Tetragonal Pr4RuFe3Si4 from first principles

The starting structure is Materials Project mp-1219876.

Method
VASP relaxed the atoms and the lattice in PBE, with PBE PAW potentials (Si, Fe_pv, Ru_pv, Pr_3), a 520 eV cutoff, Gaussian smearing of 0.1 eV and 7×7×2 k-points along the computed cell's own vectors. The spins are collinear and spin–orbit coupling is left out, so no moment has an orbital part. An atom's moment is the part within a sphere round it, so the atoms' moments needn't add up to the cell's. In a test, a search of spin orders like the one below ended with antiparallel spins for three in four known antiferromagnets, and with parallel ones for seven in eight ferromagnets.

Computing times, on virtual CPUs of a shared Intel Xeon server
Method | k-points | Work | Runs | Total CPU time
PBE (VASP) | 7×7×2 | 1 cell of 12 atoms, relaxed | 8 | 5.6 h
A total includes any relaxation, mostly from another method's geometry, and further runs for band edges, spin states, other properties or references, whose cells and meshes can differ.

The 4f electrons of Pr are frozen in the core, as in Pr³⁺, so no computed moment includes theirs. By Hund's rules the free ion has 3.2 μB, from spin and orbit together, and a crystal's field can lower that. The PBE formation energy is against the pure elements, each relaxed by the same method, and has no fitted corrections. In a test on known compounds, such values lay typically 0.05 eV per atom from measured enthalpies, and over 0.18 in one case of ten. It doesn't show whether the crystal is stable against other compounds.

Structure
The crystal is tetragonal, P-4m2 (No. 115), with a = 4.104 Å, c = 14.188 Å. These and the sites are of the conventional cell, and the computed one has 12 atoms.

Element | Site | Position | Spin moment in PBE, without the 4f electrons of Pr (μB)
Si | 2g | 1/2, 0, 0.4212 | 0.00
Si | 2g | 0, 1/2, 0.0842 | −0.01
Fe | 1c | 1/2, 1/2, 1/2 | 0.05
Fe | 1a | 0, 0, 0 | 0.31
Fe | 1d | 0, 0, 1/2 | −0.03
Ru | 1b | 1/2, 1/2, 0 | 0.00
Pr | 2g | 1/2, 0, 0.1612 | 0.01
Pr | 2g | 0, 1/2, 0.3452 | 0.00

Results
Property | Method and value
Net spin moment of the 12-atom cell, without the 4f electrons of Pr | PBE gives 0.34 μB
Formation energy | PBE gives −0.596 eV/atom
Volume | PBE gives 19.91 Å³ per atom

In PBE the state given has parallel spins, and no gap or one of under 0.1 eV. Its spins started with sizes of 3 μB on Fe. The crystal was first relaxed from a start with parallel spins, and two other patterns of signs were then tried at that geometry. The first state is the one given. The nearest other had antiparallel spins that cancel, and lay within 1 meV per atom of Fe of it, above or below. So small a difference leaves the true order open. The relaxation kept the symmetry of the atoms and their starting spins. Any distortions of under 0.02 Å were then averaged out.